NbInF3 (Pm-3m)

NbInF3 was built from VInF3 (Pm-3m) by replacing V by Nb.

r2SCAN: meta-GGA DFT (VASP), gave the structure
PBEsol: plane-wave DFT (GPAW), relaxed for itself
MACE-MPA-0: machine-learned potential, relaxed for itself
LDA: plane-wave DFT (Quantum ESPRESSO), relaxed for itself

Computing times, on virtual CPUs of a shared Intel Xeon server
Method | k-points | One run
r2SCAN (VASP) | 7×7×7 | not given
PBEsol (GPAW) | 7×7×7 | 1.7 min on 2 CPUs
LDA (Quantum ESPRESSO) | 7×7×7 | not given
r2SCAN+rVV10 (VASP) | 7×7×7 | not given
TASK (VASP) | 7×7×7 | not given
HSE06 (VASP) | 4×4×4 | not given
MACE-MPA-0 | n/a | under 1 s on 1 CPU
One run is the wall time to compute the 10-atom cell from scratch, at fixed geometry with those k-points, plus any analysis of its bands, orbitals and charges, which differs between methods.

A machine-learned potential finds that this structure, once disturbed, distorts and gains at least 39 meV per atom. Optical values are for the mean permittivity over polarisations, from direct transitions, broadened by 0.1 eV or more, and lack excitons, local fields and phonons. They have a k-mesh of their own (10×10×10), which can leave them a few per cent off. Free electrons have Gaussian fillings of 0.2 eV here, and an assumed damping of 0.1 eV. In tests on known metals, the reflectance of orange or red light was typically 5 points off, but up to 30 in coloured ones such as copper and gold. A good reflector's index mostly follows from the damping, and can be several times off. In tests on known crystals, the index and extinction at 193 nm were typically 0.1 off, and at times 0.6. A review of the runs doubts the band gap, reflectance at 589 nm, refractive index at 589 nm and extinction coefficient at 193 nm, as a missing or small moment may come from starting with too little spin, or none.

Property | Method and value
Formation energy (eV/atom) | r2SCAN gives −1.851, PBEsol gives −1.647
Volume per atom (Å³) | r2SCAN gives 15.83, PBEsol gives 15.28, MACE-MPA-0 gives 16.13, LDA gives 14.78
Reflectance at 589 nm (%) | r2SCAN gives 47.7, PBEsol gives 51.1
Refractive index at 589 nm | r2SCAN gives 0.57, PBEsol gives 0.55
Extinction coefficient at 193 nm | r2SCAN gives 0.47, PBEsol gives 0.68
Bulk modulus (GPa) | MACE-MPA-0 gives 57

It has no band gap in r2SCAN, and the states at the Fermi level are mainly Nb d. PBEsol+DMFT in the program w2dynamics has no result, as its moments came out too far above those with which the cell was relaxed.

At 0 K, MACE-MPA-0 finds it unstable, with imaginary vibration at the zone centre (down to 95i cm⁻¹).

data_NbInF3
_symmetry_space_group_name_H-M 'Pm-3m'
_symmetry_Int_Tables_number 221
_cell_length_a 4.293
_cell_length_b 4.293
_cell_length_c 4.293
_cell_angle_alpha 90
_cell_angle_beta 90
_cell_angle_gamma 90
loop_
_atom_site_label
_atom_site_fract_x
_atom_site_fract_y
_atom_site_fract_z
F1 0 0.5 0.5
Nb1 0.5 0.5 0.5
In1 0 0 0